Relaxed structures: Mg4SSe3

In Mg4SSe3, every Mg atom was replaced by Zn, Cd or Pb. Each began in the structure of Mg4SSe3, and the atoms and the lattice relaxed within its symmetry.

Mg4SSe3 (Pmm2), relaxed in HSE06 (our DFT code):
{"group": "Pmm2", "cell": {"a": 4.158, "b": 8.326, "c": 5.871}, "sites": [["Mg", "1c", 0.5, 0, 0.494], ["Mg", "1d", 0.5, 0.5, 0.5184], ["Mg", "2g", 0, 0.2589, 0.9934], ["S", "1b", 0, 0.5, 0.7495], ["Se", "1a", 0, 0, 0.751], ["Se", "2h", 0.5, 0.2557, 0.2502]]}

Mg4SSe3 (Pmm2), relaxed in BLYP+D3(BJ) (SIESTA):
{"group": "Pmm2", "cell": {"a": 4.126, "b": 8.253, "c": 5.816}, "sites": [["Mg", "1c", 0.5, 0, 0.4934], ["Mg", "1d", 0.5, 0.5, 0.5182], ["Mg", "2g", 0, 0.2582, 0.9941], ["S", "1b", 0, 0.5, 0.7493], ["Se", "1a", 0, 0, 0.7508], ["Se", "2h", 0.5, 0.2558, 0.2501]]}

Zn4SSe3 (Pmm2), relaxed in HSE06 (our DFT code):
{"group": "Pmm2", "cell": {"a": 3.983, "b": 7.97, "c": 5.626}, "sites": [["S", "1b", 0, 0.5, 0.7496], ["Se", "1a", 0, 0, 0.7508], ["Se", "2h", 0.5, 0.2551, 0.2501], ["Zn", "1c", 0.5, 0, 0.4947], ["Zn", "1d", 0.5, 0.5, 0.5173], ["Zn", "2g", 0, 0.2589, 0.9937]]}

Cd4SSe3 (Pmm2), relaxed in HSE06 (our DFT code):
{"group": "Pmm2", "cell": {"a": 4.298, "b": 8.603, "c": 6.074}, "sites": [["Cd", "1c", 0.5, 0, 0.4945], ["Cd", "1d", 0.5, 0.5, 0.5168], ["Cd", "2g", 0, 0.2577, 0.9941], ["S", "1b", 0, 0.5, 0.7494], ["Se", "1a", 0, 0, 0.7509], ["Se", "2h", 0.5, 0.2551, 0.2501]]}

Cd4SSe3 (Pmm2), relaxed in BLYP+D3(BJ) (SIESTA):
{"group": "Pmm2", "cell": {"a": 4.264, "b": 8.539, "c": 6.018}, "sites": [["Cd", "1c", 0.5, 0, 0.4935], ["Cd", "1d", 0.5, 0.5, 0.5185], ["Cd", "2g", 0, 0.2582, 0.9935], ["S", "1b", 0, 0.5, 0.7488], ["Se", "1a", 0, 0, 0.7517], ["Se", "2h", 0.5, 0.2557, 0.2503]]}
